Relaxed structures: WMoTe4

Sheets with different numbers of (100) layers were taken from layered WMoTe4, stacked as in the bulk. Indices refer to the conventional cell of the ordered crystal (Pmma). On the hexagonal axes of the simpler crystal in which Mo and W aren't told apart, (100) is of the type {0001}. Each sheet stands free in vacuum, and its atoms and in-plane lattice relaxed.

WMoTe4 (Pmma), relaxed in vdW-DF (SIESTA):
{"group": "Pmma", "cell": {"a": 15.063, "b": 3.671, "c": 6.361}, "sites": [["Mo", "2e", 0.25, 0, 0.6677], ["Te", "4i", 0.1284, 0, 0.3337], ["Te", "4j", 0.1281, 0.5, 0.8335], ["W", "2f", 0.25, 0.5, 0.166]]}

A sheet of WMoTe4 (Pmma), 1 layer, relaxed in vdW-DF (SIESTA):
6
Lattice="6.3531 0 0 0 3.6669 0 0 0 16.6395" pbc="T T F"
Te 2.12 0 6.486
Te 5.295 1.833 6.483
Mo 4.241 0 8.32
W 1.054 1.833 8.32
Te 2.12 0 10.154
Te 5.295 1.833 10.157

A sheet of WMoTe4 (Pmma), 2 layers, relaxed in vdW-DF (SIESTA):
12
Lattice="6.3572 0 0 0 3.6693 0 0 0 23.6819" pbc="T T F"
Te 2.122 0 6.258
Te 5.3 1.835 6.255
Mo 4.246 0 8.091
W 1.057 1.835 8.092
Te 2.123 0 9.924
Te 5.3 1.835 9.927
Te 4.235 0 13.757
Te 1.058 1.835 13.755
Mo 2.112 0 15.591
W 5.3 1.835 15.59
Te 4.235 0 17.423
Te 1.057 1.835 17.426

A sheet of WMoTe4 (Pmma), 3 layers, relaxed in vdW-DF (SIESTA):
18
Lattice="6.358 0 0 0 3.6697 0 0 0 30.7243" pbc="T T F"
Te 2.122 0 5.997
Te 5.3 1.835 5.994
Mo 4.245 0 7.83
W 1.056 1.835 7.831
Te 2.122 0 9.663
Te 5.3 1.835 9.666
Te 4.235 0 13.529
Te 1.057 1.835 13.526
Mo 2.111 0 15.362
W 5.301 1.835 15.362
Te 4.235 0 17.195
Te 1.057 1.835 17.198
Te 2.122 0 21.061
Te 5.3 1.835 21.058
Mo 4.245 0 22.895
W 1.056 1.835 22.894
Te 2.122 0 24.728
Te 5.3 1.835 24.731
